Relaxed structures: Hf3NbO8

One point defect at a time was put into Hf3NbO8: O vacancy (site 6 of 6); Hf interstitial. The perfect cell has 24 atoms. Its lattice was held, and the atoms relaxed.

A neutral O vacancy (site 6 of 6) in Hf3NbO8 (Pmm2), 24-atom cell, relaxed in PBE (VASP):
23
Lattice="-5.1988 0 3.5868 -5.1988 0 -3.5868 0 -7.1621 0" pbc="T T T"
Hf -5.272 -3.581 -3.512
O -3.708 -3.581 -1.793
O -6.133 0 -1.793
O -3.541 0 -1.793
Hf -5.272 -3.581 -0.075
O -9.398 -5.396 0.02
O -4.199 -5.396 -0.02
O -6.785 -5.249 -0.026
O -1.587 -5.249 0.026
O -6.785 -1.913 -0.026
O -1.587 -1.913 0.026
O -9.398 -1.766 0.02
O -4.199 -1.766 -0.02
Nb -10.366 0 0.005
Nb -5.167 0 -0.005
Hf -2.614 -5.362 1.793
Hf -7.792 -5.337 1.793
O -6.223 -3.581 1.793
O -3.551 -3.581 1.793
Hf -7.792 -1.825 1.793
Hf -2.614 -1.8 1.793
O -6.137 0 1.793
O -3.609 0 1.793

A neutral Hf interstitial in Hf3NbO8 (Pmm2), 24-atom cell, relaxed in PBE (VASP):
25
Lattice="-5.1988 0 3.5868 -5.1988 0 -3.5868 0 -7.1621 0" pbc="T T T"
O -3.557 0 -1.961
O -6.252 0 -1.889
Hf -7.81 -5.246 -1.67
O -6.323 -3.581 -1.737
O -3.777 -3.581 -1.689
Hf -7.81 -1.916 -1.67
O -4.105 -5.485 0
O -9.283 -5.26 0
O -6.632 -5.336 0
O -1.56 -5.237 0
Hf -5.105 -3.581 0
Hf -0.178 -3.581 0
O -9.283 -1.902 0
O -1.56 -1.925 0
O -6.632 -1.826 0
O -4.105 -1.677 0
Nb -10.198 0 0
Nb -5.442 0 0
Hf -2.599 0 0
Hf -7.81 -5.246 1.67
O -6.323 -3.581 1.737
O -3.777 -3.581 1.689
Hf -7.81 -1.916 1.67
O -6.252 0 1.889
O -3.557 0 1.961
